Relaxed structures: Pt6AuCu5

One point defect at a time was put into Pt6AuCu5: Cu vacancy (site 2 of 3); Pt-on-Cu antisite (site 2 of 3). The perfect cell has 36 atoms. Its lattice was held, and the atoms relaxed.

A neutral Cu vacancy (site 2 of 3) in Pt6AuCu5 (Immm), 36-atom cell, relaxed in r2SCAN:
{"group": "Imm2", "cell": {"a": 7.359, "b": 11.719, "c": 11.677}, "sites": [["Au", "2a", 0, 0, 0.4993], ["Au", "4d", 0, 0.3362, 0.498], ["Cu", "2a", 0, 0, 0.1744], ["Cu", "2b", 0, 0.5, 0.0032], ["Cu", "2b", 0, 0.5, 0.3349], ["Cu", "2b", 0, 0.5, 0.6623], ["Cu", "4d", 0, 0.1671, 0.6631], ["Cu", "4d", 0, 0.1685, 0.0013], ["Cu", "4d", 0, 0.169, 0.3357], ["Cu", "4d", 0, 0.3323, 0.8269], ["Cu", "4d", 0, 0.335, 0.175], ["Pt", "4c", 0.2227, 0, 0.9971], ["Pt", "4c", 0.2373, 0.5, 0.8308], ["Pt", "4c", 0.245, 0.5, 0.1714], ["Pt", "8e", 0.2319, 0.3331, 0.0002], ["Pt", "8e", 0.233, 0.1634, 0.8305], ["Pt", "8e", 0.2398, 0.1671, 0.1695]]}

A neutral Cu vacancy (site 2 of 3) in Pt6AuCu5 (Immm), 36-atom cell, relaxed in PBEsol:
{"group": "Imm2", "cell": {"a": 7.294, "b": 11.663, "c": 11.627}, "sites": [["Au", "2a", 0, 0, 0.499], ["Au", "4d", 0, 0.3362, 0.4977], ["Cu", "2a", 0, 0, 0.1743], ["Cu", "2b", 0, 0.5, 0.0035], ["Cu", "2b", 0, 0.5, 0.3348], ["Cu", "2b", 0, 0.5, 0.6619], ["Cu", "4d", 0, 0.1673, 0.6626], ["Cu", "4d", 0, 0.1686, 0.0016], ["Cu", "4d", 0, 0.1692, 0.3357], ["Cu", "4d", 0, 0.3325, 0.8272], ["Cu", "4d", 0, 0.3352, 0.175], ["Pt", "4c", 0.2234, 0, 0.9972], ["Pt", "4c", 0.2377, 0.5, 0.8308], ["Pt", "4c", 0.2463, 0.5, 0.1714], ["Pt", "8e", 0.2325, 0.1632, 0.8307], ["Pt", "8e", 0.2328, 0.3332, 0.0002], ["Pt", "8e", 0.2404, 0.1671, 0.1695]]}

A neutral Pt-on-Cu antisite (site 2 of 3) in Pt6AuCu5 (Immm), 36-atom cell, relaxed in r2SCAN:
{"group": "Imm2", "cell": {"a": 7.359, "b": 11.719, "c": 11.677}, "sites": [["Au", "2a", 0, 0, 0.5009], ["Au", "4d", 0, 0.331, 0.5022], ["Cu", "2a", 0, 0, 0.1731], ["Cu", "2b", 0, 0.5, 0.3375], ["Cu", "2b", 0, 0.5, 0.6656], ["Cu", "2b", 0, 0.5, 0.9982], ["Cu", "4d", 0, 0.1649, 0.3363], ["Cu", "4d", 0, 0.1655, 0.9989], ["Cu", "4d", 0, 0.1669, 0.6645], ["Cu", "4d", 0, 0.3314, 0.1717], ["Cu", "4d", 0, 0.3333, 0.8259], ["Pt", "2a", 0, 0, 0.8262], ["Pt", "4c", 0.2326, 0.5, 0.1675], ["Pt", "4c", 0.2375, 0, 0.0024], ["Pt", "4c", 0.2398, 0.5, 0.8309], ["Pt", "8e", 0.23, 0.3334, 0.9995], ["Pt", "8e", 0.2386, 0.1663, 0.1692], ["Pt", "8e", 0.2458, 0.169, 0.8308]]}

A neutral Pt-on-Cu antisite (site 2 of 3) in Pt6AuCu5 (Immm), 36-atom cell, relaxed in PBEsol:
{"group": "Imm2", "cell": {"a": 7.294, "b": 11.663, "c": 11.627}, "sites": [["Au", "2a", 0, 0, 0.5012], ["Au", "4d", 0, 0.3311, 0.5022], ["Cu", "2a", 0, 0, 0.1728], ["Cu", "2b", 0, 0.5, 0.3376], ["Cu", "2b", 0, 0.5, 0.6657], ["Cu", "2b", 0, 0.5, 0.9979], ["Cu", "4d", 0, 0.1648, 0.3365], ["Cu", "4d", 0, 0.1655, 0.9988], ["Cu", "4d", 0, 0.1669, 0.6644], ["Cu", "4d", 0, 0.3313, 0.1716], ["Cu", "4d", 0, 0.3332, 0.826], ["Pt", "2a", 0, 0, 0.8262], ["Pt", "4c", 0.2328, 0.5, 0.1675], ["Pt", "4c", 0.2379, 0, 0.0021], ["Pt", "4c", 0.2403, 0.5, 0.831], ["Pt", "8e", 0.2307, 0.3335, 0.9996], ["Pt", "8e", 0.2389, 0.1662, 0.1692], ["Pt", "8e", 0.2461, 0.169, 0.8308]]}
